Relaxed structures: PdAg8

One point defect at a time was put into PdAg8: Ag vacancy (next to 10 Ag and 2 Pd); Ag vacancy (next to 11 Ag and 1 Pd); Ag interstitial. The perfect cell has 27 atoms. Its lattice was held, and the atoms relaxed.

PdAg8 (I4/mmm), relaxed in r2SCAN+rVV10:
{"group": "I4/mmm", "cell": {"a": 8.585, "c": 4.062}, "sites": [["Ag", "8h", 0.1652, 0.1652, 0.5], ["Ag", "8i", 0, 0.3317, 0], ["Pd", "2a", 0, 0, 0]]}

A neutral Ag vacancy (next to 10 Ag and 2 Pd) in PdAg8 (I4/mmm), 27-atom cell, relaxed in r2SCAN:
{"group": "Fmm2", "cell": {"a": 12.221, "b": 12.267, "c": 12.221}, "sites": [["Ag", "4a", 0, 0, 0.3341], ["Ag", "8c", 0, 0.165, 0.8343], ["Ag", "8c", 0, 0.1663, 0.1649], ["Ag", "8d", 0.1585, 0, 0.5035], ["Ag", "8d", 0.1644, 0, 0.8331], ["Ag", "8d", 0.1677, 0, 0.1655], ["Ag", "16e", 0.162, 0.1645, 0.6657], ["Ag", "16e", 0.1663, 0.1666, 0.3338], ["Ag", "16e", 0.1666, 0.166, 0.0004], ["Pd", "4a", 0, 0, 0.0004], ["Pd", "8c", 0, 0.1685, 0.4989]]}

A neutral Ag vacancy (next to 10 Ag and 2 Pd) in PdAg8 (I4/mmm), 27-atom cell, relaxed in PBEsol:
{"group": "Fmm2", "cell": {"a": 12.077, "b": 12.123, "c": 12.077}, "sites": [["Ag", "4a", 0, 0, 0.6658], ["Ag", "8c", 0, 0.1651, 0.1659], ["Ag", "8c", 0, 0.1664, 0.8349], ["Ag", "8d", 0.1594, 0, 0.4968], ["Ag", "8d", 0.1645, 0, 0.1669], ["Ag", "8d", 0.1675, 0, 0.8343], ["Ag", "16e", 0.1624, 0.1646, 0.3342], ["Ag", "16e", 0.1663, 0.1666, 0.6663], ["Ag", "16e", 0.1665, 0.166, 0.9997], ["Pd", "4a", 0, 0, 0.9997], ["Pd", "8c", 0, 0.1681, 0.5008]]}

A neutral Ag vacancy (next to 10 Ag and 2 Pd) in PdAg8 (I4/mmm), 27-atom cell, relaxed in r2SCAN+rVV10:
{"group": "Fmm2", "cell": {"a": 12.141, "b": 12.186, "c": 12.141}, "sites": [["Ag", "4a", 0, 0, 0.334], ["Ag", "8c", 0, 0.1648, 0.834], ["Ag", "8c", 0, 0.1663, 0.1651], ["Ag", "8d", 0.1588, 0, 0.5035], ["Ag", "8d", 0.1643, 0, 0.8329], ["Ag", "8d", 0.1676, 0, 0.1656], ["Ag", "16e", 0.162, 0.1644, 0.6658], ["Ag", "16e", 0.1663, 0.1666, 0.3338], ["Ag", "16e", 0.1667, 0.166, 0.0004], ["Pd", "4a", 0, 0, 0.0004], ["Pd", "8c", 0, 0.1682, 0.4992]]}

A neutral Ag vacancy (next to 11 Ag and 1 Pd) in PdAg8 (I4/mmm), 27-atom cell, relaxed in r2SCAN:
{"group": "Imm2", "cell": {"a": 8.642, "b": 12.267, "c": 8.642}, "sites": [["Ag", "2a", 0, 0, 0.3347], ["Ag", "4c", 0.1652, 0.5, 0.835], ["Ag", "4c", 0.1678, 0.5, 0.1645], ["Ag", "4c", 0.1684, 0.5, 0.5003], ["Ag", "4d", 0, 0.3323, 0.6688], ["Ag", "4d", 0, 0.3336, 0.3314], ["Ag", "8e", 0.1627, 0.1629, 0.8328], ["Ag", "8e", 0.1654, 0.1673, 0.1653], ["Ag", "8e", 0.1671, 0.1655, 0.501], ["Pd", "2a", 0, 0, 0.0017], ["Pd", "4d", 0, 0.3329, 0.9994]]}

A neutral Ag vacancy (next to 11 Ag and 1 Pd) in PdAg8 (I4/mmm), 27-atom cell, relaxed in PBEsol:
{"group": "Imm2", "cell": {"a": 8.54, "b": 12.123, "c": 8.54}, "sites": [["Ag", "2a", 0, 0, 0.6653], ["Ag", "4c", 0.1654, 0.5, 0.1652], ["Ag", "4c", 0.1679, 0.5, 0.8352], ["Ag", "4c", 0.1683, 0.5, 0.4998], ["Ag", "4d", 0, 0.3324, 0.3315], ["Ag", "4d", 0, 0.3336, 0.6684], ["Ag", "8e", 0.163, 0.1633, 0.1672], ["Ag", "8e", 0.1655, 0.1672, 0.8345], ["Ag", "8e", 0.1669, 0.1655, 0.4989], ["Pd", "2a", 0, 0, 0.9989], ["Pd", "4d", 0, 0.333, 0.0007]]}

A neutral Ag vacancy (next to 11 Ag and 1 Pd) in PdAg8 (I4/mmm), 27-atom cell, relaxed in r2SCAN+rVV10:
{"group": "Imm2", "cell": {"a": 8.585, "b": 12.186, "c": 8.585}, "sites": [["Ag", "2a", 0, 0, 0.3352], ["Ag", "4c", 0.1653, 0.5, 0.8348], ["Ag", "4c", 0.1682, 0.5, 0.1646], ["Ag", "4c", 0.1682, 0.5, 0.5003], ["Ag", "4d", 0, 0.3324, 0.6686], ["Ag", "4d", 0, 0.3336, 0.3315], ["Ag", "8e", 0.1628, 0.1629, 0.8325], ["Ag", "8e", 0.1655, 0.1673, 0.1655], ["Ag", "8e", 0.1668, 0.1653, 0.5012], ["Pd", "2a", 0, 0, 0.0012], ["Pd", "4d", 0, 0.3329, 0.9993]]}

A neutral Ag interstitial in PdAg8 (I4/mmm), 27-atom cell, relaxed in r2SCAN:
{"group": "Fmm2", "cell": {"a": 12.221, "b": 12.267, "c": 12.221}, "sites": [["Ag", "4a", 0, 0, 0.3406], ["Ag", "4a", 0, 0, 0.6403], ["Ag", "4a", 0, 0, 0.8403], ["Ag", "8c", 0, 0.1686, 0.1701], ["Ag", "8c", 0, 0.1991, 0.8399], ["Ag", "8d", 0.1673, 0, 0.5072], ["Ag", "8d", 0.1674, 0, 0.1705], ["Ag", "8d", 0.1996, 0, 0.8389], ["Ag", "16e", 0.1641, 0.1659, 0.0054], ["Ag", "16e", 0.1652, 0.1662, 0.6721], ["Ag", "16e", 0.1677, 0.1681, 0.3405], ["Pd", "4a", 0, 0, 0.0388], ["Pd", "8c", 0, 0.1678, 0.5075]]}

A neutral Ag interstitial in PdAg8 (I4/mmm), 27-atom cell, relaxed in PBEsol:
{"group": "Fmm2", "cell": {"a": 12.077, "b": 12.123, "c": 12.077}, "sites": [["Ag", "4a", 0, 0, 0.1609], ["Ag", "4a", 0, 0, 0.3604], ["Ag", "4a", 0, 0, 0.6592], ["Ag", "8c", 0, 0.1682, 0.8296], ["Ag", "8c", 0, 0.1989, 0.1601], ["Ag", "8d", 0.1672, 0, 0.8293], ["Ag", "8d", 0.1676, 0, 0.4927], ["Ag", "8d", 0.1994, 0, 0.161], ["Ag", "16e", 0.1644, 0.1659, 0.9946], ["Ag", "16e", 0.1652, 0.166, 0.3276], ["Ag", "16e", 0.1677, 0.1681, 0.6596], ["Pd", "4a", 0, 0, 0.9622], ["Pd", "8c", 0, 0.1681, 0.4924]]}

A neutral Ag interstitial in PdAg8 (I4/mmm), 27-atom cell, relaxed in r2SCAN+rVV10:
{"group": "Fmm2", "cell": {"a": 12.141, "b": 12.186, "c": 12.141}, "sites": [["Ag", "4a", 0, 0, 0.3407], ["Ag", "4a", 0, 0, 0.6399], ["Ag", "4a", 0, 0, 0.8396], ["Ag", "8c", 0, 0.1684, 0.1702], ["Ag", "8c", 0, 0.1989, 0.8399], ["Ag", "8d", 0.1673, 0, 0.1706], ["Ag", "8d", 0.1675, 0, 0.5073], ["Ag", "8d", 0.1994, 0, 0.839], ["Ag", "16e", 0.1643, 0.1659, 0.0054], ["Ag", "16e", 0.1652, 0.1661, 0.6723], ["Ag", "16e", 0.1677, 0.1681, 0.3404], ["Pd", "4a", 0, 0, 0.0381], ["Pd", "8c", 0, 0.168, 0.5076]]}
